Relaxed structures: Mg2SSe

In Mg2SSe, every Mg atom was replaced by Mn, Zn or Hg. Each began in the structure of Mg2SSe, and the atoms and the lattice relaxed within its symmetry.

Mn2SSe (I41/amd), spin-polarized, not the ground state, relaxed in PBEsol (VASP):
{"group": "I4_1/amd", "origin": 2, "cell": {"a": 5.106, "c": 10.185}, "sites": [["Mn", "8e", 0, 0.25, 0.136], ["S", "4b", 0, 0.25, 0.375], ["Se", "4a", 0, 0.25, 0.875]]}

Hg2SSe (I41/amd), unstable to distortion according to a learned potential, relaxed in PBEsol (VASP):
{"group": "I4_1/amd", "origin": 2, "cell": {"a": 5.596, "c": 11.074}, "sites": [["Hg", "8e", 0, 0.25, 0.1314], ["S", "4b", 0, 0.25, 0.375], ["Se", "4a", 0, 0.25, 0.875]]}

Mn2SSe (I41/amd), held on the lattice of Mg2SSe, spin-polarized, relaxed in r2SCAN (VASP):
{"group": "I4_1/amd", "origin": 2, "cell": {"a": 5.336, "c": 10.652}, "sites": [["Mn", "8e", 0, 0.25, 0.1333], ["S", "4b", 0, 0.25, 0.375], ["Se", "4a", 0, 0.25, 0.875]]}

Mn2SSe (I41/amd), held on the lattice of Mg2SSe, spin-polarized, relaxed in PBEsol (VASP):
{"group": "I4_1/amd", "origin": 2, "cell": {"a": 5.32, "c": 10.621}, "sites": [["Mn", "8e", 0, 0.25, 0.135], ["S", "4b", 0, 0.25, 0.375], ["Se", "4a", 0, 0.25, 0.875]]}
